Relaxed structures: La2CoN3

In La2CoN3, every Co atom was replaced by Mg or Cu. Each began in the structure of La2CoN3, and the atoms and the lattice relaxed within its symmetry.

La2CoN3 (Immm), spin-polarized, relaxed in PBEsol (our DFT code):
{"group": "Immm", "cell": {"a": 3.656, "b": 3.744, "c": 12.492}, "sites": [["Co", "2a", 0, 0, 0], ["La", "4i", 0, 0, 0.3547], ["N", "2d", 0, 0.5, 0], ["N", "4i", 0, 0, 0.1558]]}

La2CoN3 (Immm), spin-polarized, relaxed in HSE06 (our DFT code):
{"group": "Immm", "cell": {"a": 3.682, "b": 3.776, "c": 12.635}, "sites": [["Co", "2a", 0, 0, 0], ["La", "4i", 0, 0, 0.3528], ["N", "2d", 0, 0.5, 0], ["N", "4i", 0, 0, 0.1562]]}

La2CoN3 (Immm), spin-polarized, relaxed in optB88-vdW (SIESTA):
{"group": "Immm", "cell": {"a": 3.695, "b": 3.812, "c": 12.735}, "sites": [["Co", "2a", 0, 0, 0], ["La", "4i", 0, 0, 0.3544], ["N", "2d", 0, 0.5, 0], ["N", "4i", 0, 0, 0.1566]]}

La2MgN3 (Immm), unstable to distortion according to a learned potential, relaxed in PBEsol (our DFT code):
{"group": "Immm", "cell": {"a": 3.554, "b": 4.048, "c": 13.027}, "sites": [["La", "4i", 0, 0, 0.3492], ["Mg", "2a", 0, 0, 0], ["N", "2d", 0, 0.5, 0], ["N", "4i", 0, 0, 0.1667]]}

La2MgN3 (Immm), unstable to distortion according to a learned potential, relaxed in HSE06 (our DFT code):
{"group": "Immm", "cell": {"a": 3.599, "b": 4.023, "c": 13.22}, "sites": [["La", "4i", 0, 0, 0.3483], ["Mg", "2a", 0, 0, 0], ["N", "2d", 0, 0.5, 0], ["N", "4i", 0, 0, 0.1658]]}

La2CuN3 (Immm), spin-polarized, relaxed in optB88-vdW (SIESTA):
{"group": "Immm", "cell": {"a": 3.64, "b": 3.965, "c": 12.753}, "sites": [["Cu", "2a", 0, 0, 0], ["La", "4i", 0, 0, 0.3535], ["N", "2d", 0, 0.5, 0], ["N", "4i", 0, 0, 0.1591]]}
